Relaxed structures: Hg2Zn4S5Se

In Hg2Zn4S5Se, one Hg atom in 6 (site 1 of 2) was replaced by Ga or In. All runs used one cell of 36 atoms, in which the atoms and the lattice relaxed.

Hg2Zn4S5Se (P3m1), relaxed in r2SCAN:
{"group": "P3m1", "cell": {"a": 3.944, "c": 19.693}, "sites": [["Hg", "1a", 0, 0, 0.4924], ["Hg", "1b", "1/3", "2/3", 0.9988], ["S", "1a", 0, 0, 0.0549], ["S", "1a", 0, 0, 0.3644], ["S", "1b", "1/3", "2/3", 0.2092], ["S", "1b", "1/3", "2/3", 0.5485], ["S", "1b", "1/3", "2/3", 0.8707], ["Se", "1a", 0, 0, 0.7101], ["Zn", "1a", 0, 0, 0.1727], ["Zn", "1a", 0, 0, 0.8345], ["Zn", "1b", "1/3", "2/3", 0.3278], ["Zn", "1b", "1/3", "2/3", 0.666]]}

Hg2Zn4S5Se (P3m1), relaxed in PBEsol:
{"group": "P3m1", "cell": {"a": 3.92, "c": 19.529}, "sites": [["Hg", "1a", 0, 0, 0.4926], ["Hg", "1b", "1/3", "2/3", 0.9991], ["S", "1a", 0, 0, 0.0544], ["S", "1a", 0, 0, 0.3644], ["S", "1b", "1/3", "2/3", 0.209], ["S", "1b", "1/3", "2/3", 0.5479], ["S", "1b", "1/3", "2/3", 0.871], ["Se", "1a", 0, 0, 0.71], ["Zn", "1a", 0, 0, 0.1728], ["Zn", "1a", 0, 0, 0.835], ["Zn", "1b", "1/3", "2/3", 0.328], ["Zn", "1b", "1/3", "2/3", 0.6657]]}

Hg2Zn4S5Se (P3m1), relaxed in HSE06:
{"group": "P3m1", "cell": {"a": 3.972, "c": 19.686}, "sites": [["Hg", "1a", 0, 0, 0.4935], ["Hg", "1c", "2/3", "1/3", 0.9999], ["S", "1a", 0, 0, 0.0534], ["S", "1a", 0, 0, 0.365], ["S", "1c", "2/3", "1/3", 0.2089], ["S", "1c", "2/3", "1/3", 0.547], ["S", "1c", "2/3", "1/3", 0.8714], ["Se", "1a", 0, 0, 0.7097], ["Zn", "1a", 0, 0, 0.1724], ["Zn", "1a", 0, 0, 0.835], ["Zn", "1c", "2/3", "1/3", 0.3282], ["Zn", "1c", "2/3", "1/3", 0.6657]]}

Ga substituting for Hg (site 1 of 2) in Hg2Zn4S5Se (P3m1), 1 in 6, relaxed in r2SCAN:
{"group": "P31m", "cell": {"a": 6.831, "c": 19.629}, "sites": [["Ga", "1a", 0, 0, 0.9937], ["Hg", "2b", "1/3", "2/3", 0.0024], ["Hg", "3c", 0, 0.3375, 0.5074], ["S", "1a", 0, 0, 0.1148], ["S", "1a", 0, 0, 0.4536], ["S", "1a", 0, 0, 0.7899], ["S", "2b", "1/3", "2/3", 0.1311], ["S", "2b", "1/3", "2/3", 0.4495], ["S", "2b", "1/3", "2/3", 0.7953], ["S", "3c", 0, 0.3083, 0.9494], ["S", "3c", 0, 0.3354, 0.6374], ["Se", "3c", 0, 0.3287, 0.2881], ["Zn", "1a", 0, 0, 0.3366], ["Zn", "1a", 0, 0, 0.67], ["Zn", "2b", "1/3", "2/3", 0.3317], ["Zn", "2b", "1/3", "2/3", 0.6742], ["Zn", "3c", 0, 0.3277, 0.8282], ["Zn", "3c", 0, 0.331, 0.1638]]}

Ga substituting for Hg (site 1 of 2) in Hg2Zn4S5Se (P3m1), 1 in 6, relaxed in PBEsol:
{"group": "P31m", "cell": {"a": 6.787, "c": 19.475}, "sites": [["Ga", "1a", 0, 0, 0.9944], ["Hg", "2b", "1/3", "2/3", 0.002], ["Hg", "3c", 0, 0.3371, 0.5073], ["S", "1a", 0, 0, 0.1163], ["S", "1a", 0, 0, 0.4541], ["S", "1a", 0, 0, 0.7902], ["S", "2b", "1/3", "2/3", 0.1304], ["S", "2b", "1/3", "2/3", 0.4503], ["S", "2b", "1/3", "2/3", 0.795], ["S", "3c", 0, 0.3111, 0.9495], ["S", "3c", 0, 0.3352, 0.6371], ["Se", "3c", 0, 0.3292, 0.2883], ["Zn", "1a", 0, 0, 0.3367], ["Zn", "1a", 0, 0, 0.6699], ["Zn", "2b", "1/3", "2/3", 0.3321], ["Zn", "2b", "1/3", "2/3", 0.6737], ["Zn", "3c", 0, 0.3284, 0.828], ["Zn", "3c", 0, 0.3308, 0.1635]]}

Ga substituting for Hg (site 1 of 2) in Hg2Zn4S5Se (P3m1), 1 in 6, relaxed in HSE06:
{"group": "P31m", "cell": {"a": 6.882, "c": 19.621}, "sites": [["Ga", "1a", 0, 0, 0.994], ["Hg", "2b", "1/3", "2/3", 0.001], ["Hg", "3c", 0, 0.3367, 0.5063], ["S", "1a", 0, 0, 0.1152], ["S", "1a", 0, 0, 0.4549], ["S", "1a", 0, 0, 0.7901], ["S", "2b", "1/3", "2/3", 0.1303], ["S", "2b", "1/3", "2/3", 0.4515], ["S", "2b", "1/3", "2/3", 0.795], ["S", "3c", 0, 0.3085, 0.9505], ["S", "3c", 0, 0.3351, 0.6364], ["Se", "3c", 0, 0.3292, 0.2889], ["Zn", "1a", 0, 0, 0.3367], ["Zn", "1a", 0, 0, 0.6696], ["Zn", "2b", "1/3", "2/3", 0.3323], ["Zn", "2b", "1/3", "2/3", 0.6734], ["Zn", "3c", 0, 0.3279, 0.8284], ["Zn", "3c", 0, 0.3324, 0.1636]]}

In substituting for Hg (site 1 of 2) in Hg2Zn4S5Se (P3m1), 1 in 6, relaxed in r2SCAN:
{"group": "P31m", "cell": {"a": 6.837, "c": 19.833}, "sites": [["Hg", "2b", "1/3", "2/3", 0.0048], ["Hg", "3c", 0, 0.3347, 0.5074], ["In", "1a", 0, 0, 0.9954], ["S", "1a", 0, 0, 0.1253], ["S", "1a", 0, 0, 0.4525], ["S", "1a", 0, 0, 0.7893], ["S", "2b", "1/3", "2/3", 0.132], ["S", "2b", "1/3", "2/3", 0.4512], ["S", "2b", "1/3", "2/3", 0.7904], ["S", "3c", 0, 0.331, 0.9442], ["S", "3c", 0, 0.3338, 0.6357], ["Se", "3c", 0, 0.3316, 0.2907], ["Zn", "1a", 0, 0, 0.3365], ["Zn", "1a", 0, 0, 0.6703], ["Zn", "2b", "1/3", "2/3", 0.3347], ["Zn", "2b", "1/3", "2/3", 0.6714], ["Zn", "3c", 0, 0.3322, 0.8248], ["Zn", "3c", 0, 0.3331, 0.1677]]}

In substituting for Hg (site 1 of 2) in Hg2Zn4S5Se (P3m1), 1 in 6, relaxed in PBEsol:
{"group": "P31m", "cell": {"a": 6.796, "c": 19.66}, "sites": [["Hg", "2b", "1/3", "2/3", 0.0042], ["Hg", "3c", 0, 0.3344, 0.5073], ["In", "1a", 0, 0, 0.9959], ["S", "1a", 0, 0, 0.1263], ["S", "1a", 0, 0, 0.4531], ["S", "1a", 0, 0, 0.7897], ["S", "2b", "1/3", "2/3", 0.1314], ["S", "2b", "1/3", "2/3", 0.4519], ["S", "2b", "1/3", "2/3", 0.7905], ["S", "3c", 0, 0.333, 0.9446], ["S", "3c", 0, 0.3337, 0.6355], ["Se", "3c", 0, 0.3319, 0.2908], ["Zn", "1a", 0, 0, 0.3364], ["Zn", "1a", 0, 0, 0.6702], ["Zn", "2b", "1/3", "2/3", 0.335], ["Zn", "2b", "1/3", "2/3", 0.671], ["Zn", "3c", 0, 0.3325, 0.8248], ["Zn", "3c", 0, 0.3335, 0.1671]]}

In substituting for Hg (site 1 of 2) in Hg2Zn4S5Se (P3m1), 1 in 6, relaxed in HSE06:
{"group": "P31m", "cell": {"a": 6.894, "c": 19.795}, "sites": [["Hg", "2b", "1/3", "2/3", 0.0032], ["Hg", "3c", 0, 0.3345, 0.5063], ["In", "1a", 0, 0, 0.9954], ["S", "1a", 0, 0, 0.1247], ["S", "1a", 0, 0, 0.4541], ["S", "1a", 0, 0, 0.7897], ["S", "2b", "1/3", "2/3", 0.1311], ["S", "2b", "1/3", "2/3", 0.4529], ["S", "2b", "1/3", "2/3", 0.7908], ["S", "3c", 0, 0.33, 0.946], ["S", "3c", 0, 0.3338, 0.6351], ["Se", "3c", 0, 0.3317, 0.2912], ["Zn", "1a", 0, 0, 0.3366], ["Zn", "1a", 0, 0, 0.6698], ["Zn", "2b", "1/3", "2/3", 0.335], ["Zn", "2b", "1/3", "2/3", 0.6709], ["Zn", "3c", 0, 0.3321, 0.8251], ["Zn", "3c", 0, 0.3343, 0.167]]}
